Relaxed structures: MgGeP2

Films of MgGeP2 with (110) faces were cut to different thicknesses. Each has the bulk's composition, and bare surfaces. The in-plane lattice was held at the bulk's, and all atoms relaxed.

The (110) surface of MgGeP2 (I-42d), 4.1 Å film, relaxed in PBE (VASP):
8
Lattice="6.7527 0.0044 0 -1.781 6.5135 0 0 0 15.2801" pbc="T T F"
P 5.631 1.041 6.147
P 1.071 4.156 6.755
Ge 5.847 2.984 7.197
Mg 2.013 6.486 7.485
Mg -1.363 6.484 7.795
Ge 2.471 2.982 8.083
P 4.448 4.159 8.525
P 2.254 1.039 9.133

The (110) surface of MgGeP2 (I-42d), 6.2 Å film, relaxed in PBE (VASP):
12
Lattice="6.7527 0.0044 0 -1.781 6.5135 0 0 0 17.331" pbc="T T F"
P 5.703 0.857 6.276
P 1.325 3.853 6.604
Mg 1.65 6.41 6.95
Ge -0.795 2.933 6.983
P 4.594 4.143 8.408
Mg 6.513 0.187 8.666
Ge 2.367 3.35 8.666
P 2.19 0.992 8.923
Ge 1.933 6.51 10.348
Mg -0.775 3.232 10.381
P 1.606 4.222 10.727
P 5.653 0.791 11.055

The (110) surface of MgGeP2 (I-42d), 8.2 Å film, relaxed in PBE (VASP):
16
Lattice="6.7527 0.0044 0 -1.781 6.5135 0 0 0 19.3819" pbc="T T F"
P 5.779 0.934 6.238
P 1.357 3.879 6.584
Mg 1.788 6.415 6.951
Ge -0.748 2.969 7.075
Mg 6.646 0.187 8.551
Ge 2.402 3.329 8.608
P 4.636 4.126 8.553
P 2.294 0.978 8.829
P 1.403 4.235 10.553
Ge 3.292 0.072 10.774
P 5.527 0.87 10.829
Mg 5.755 3.444 10.831
Ge -1.639 6.226 12.307
Mg 2.679 3.159 12.431
P 2.247 0.622 12.798
P 4.889 4.191 13.144
